Computed properties of CuNi3Al4 (P4/mmm)

CuNi3Al4 was derived from PtNi3Al4 (P4/mmm) by replacing Pt by Cu.

How was it computed?
Structure relaxed by PBEsol in the program VASP. Relaxed separately: the machine-learned potential SevenNet-0.

Computing times, on virtual CPUs of a shared server
Method | k-points | One run
PBEsol (VASP) | 13×13×3 | 1.8 min on 1 CPU
SevenNet-0 | n/a | under 1 s on 1 CPU
One run is the wall time to compute the 8-atom cell from scratch, at fixed geometry with those k-points, plus any analysis of its bands, orbitals and charges, which differs between methods.

The density of states is a broadened average over interpolated bands, and can be 20% or more from the value at the Fermi level itself. The properties listed below are for a state with no moment on Ni.

Where are the atoms?
The crystal is tetragonal (P4/mmm). Its primitive cell in POSCAR format:
CuNi3Al4
1.0
2.0339 0 2.0339
2.0339 0 -2.0339
0 11.6078 0
Al Ni Cu
4 3 1
Direct
0 0 0.8666
0 0 0.1334
0 0 0.3774
0 0 0.6226
0.5 0.5 0.2532
0.5 0.5 0.5
0.5 0.5 0.7468
0.5 0.5 0

What does the calculation predict?
Property | PBEsol | SevenNet-0
Formation energy (eV/atom) | −0.576 | −0.571
Volume per atom (Å³) | 12.00 | 12.41
Bulk modulus (GPa) | n/a | 141
Density of states at E_F (states/eV per atom) | 0.31 | n/a

It has no band gap in PBEsol, and the states at the Fermi level are mainly Ni d. The force field EAM has no result, as it relaxes the crystal to another structure.

What is known of its stability?
At 0 K, SevenNet-0 finds no imaginary vibration in a supercell of 32 atoms.